KNiGa3O6 (P-1)

The starting structure is that of KZnB3O6 (P-1), with Zn replaced by Ni, and B replaced by Ga.

Method
VASP relaxed the atoms and the lattice in PBE+U, with PBE PAW potentials (O, K_sv, Ni_pv, Ga_d), a 520 eV cutoff, Gaussian smearing of 0.05 eV, U = 6.2 eV on Ni d and 4×4×3 k-points along the computed cell's own vectors. r2SCAN was run once at that geometry, with no U, from the same starting spins. The spins are collinear and spin–orbit coupling is left out, so no moment has an orbital part. An atom's moment is the part within a sphere round it, so the atoms' moments needn't add up to the cell's. In a test, such moments on V to Ni lay typically 0.2 to 0.4 μB from measured ordered moments. In a test, a search of spin orders like the one below ended with antiparallel spins for three in four known antiferromagnets, and with parallel ones for seven in eight ferromagnets.

Computing times, on virtual CPUs of a shared server
Method | k-points | Work | Runs | Total CPU time
PBE+U (VASP) | 4×4×3 | 1 cell of 22 atoms, relaxed | 5 | 15 h
r2SCAN (VASP) | 4×4×3 | 1 cell of 22 atoms, fixed geometry | 1 | 4.5 h
A total includes any relaxation, mostly from another method's geometry, and further runs for band edges, spin states, other properties or references, whose cells and meshes can differ.

The atoms moved far, or the cell changed much in shape, as it relaxed. So its bonds may not be those of the starting structure. The PBE+U formation energy is against the pure elements, each relaxed by the same method but with no U on Ni. It includes the fitted corrections of Wang et al. (2021) that the Materials Project uses: −0.687 eV for each O and −2.541 eV for each Ni. In a test on known compounds, such values lay typically 0.05 eV per atom from measured enthalpies, and over 0.18 in one case of ten. It doesn't show whether the crystal is stable against other compounds.

Structure
The crystal is triclinic (P-1). Its 22-atom cell in POSCAR format:
KNiGa3O6
1.0
7.8964 0.518 0.0723
3.3332 6.9556 0.016
2.7034 2.8917 7.1984
O K Ni Ga
12 2 2 6
Direct
0.1353 0.3515 0.9296
0.8647 0.6485 0.0704
0.4093 0.0092 0.6702
0.5907 0.9908 0.3298
0.4167 0.8523 0.1085
0.5833 0.1477 0.8915
0.6877 0.4455 0.9889
0.3123 0.5545 0.0111
0.1395 0.2527 0.3568
0.8605 0.7473 0.6432
0.414 0.4282 0.3814
0.586 0.5718 0.6186
0.7668 0.2291 0.5102
0.2332 0.7709 0.4898
0.3595 0.1029 0.8751
0.6405 0.8971 0.1249
0.3639 0.1991 0.4257
0.6361 0.8009 0.5743
0.4521 0.5907 0.1343
0.5479 0.4093 0.8657
0.1176 0.4424 0.1177
0.8824 0.5576 0.8823

Spin moments in μB, in the same order of atoms:
PBE+U: 0.02 0.02 0.02 0.02 0.07 0.07 0.00 0.00 0.00 0.00 0.00 0.00 0.00 0.00 1.80 1.80 0.00 0.00 0.01 0.01 0.00 0.00
r2SCAN: 0.03 0.03 0.04 0.04 0.12 0.12 0.00 0.00 0.00 0.00 0.00 0.00 0.00 0.00 1.69 1.69 0.00 0.00 0.00 0.00 0.01 0.01

Results
Property | Method and value
Net spin moment of the 22-atom cell | PBE+U gives 4.00 μB, r2SCAN gives 4.00 μB
Formation energy | PBE+U gives −1.975 eV/atom
Volume | PBE+U gives 17.36 Å³ per atom

In PBE+U the state given has parallel spins, and a gap at the computed k-points. Its spins started with sizes of 3 μB on Ni. The crystal was first relaxed from a start with parallel spins, and one other pattern of signs was then tried at that geometry. The first state is the one given. The other had antiparallel spins that cancel, and lay within 1 meV per atom of Ni of it, above or below. So small a difference leaves the true order open. The relaxation kept the symmetry of the atoms and their starting spins. Any distortions of under 0.02 Å were then averaged out.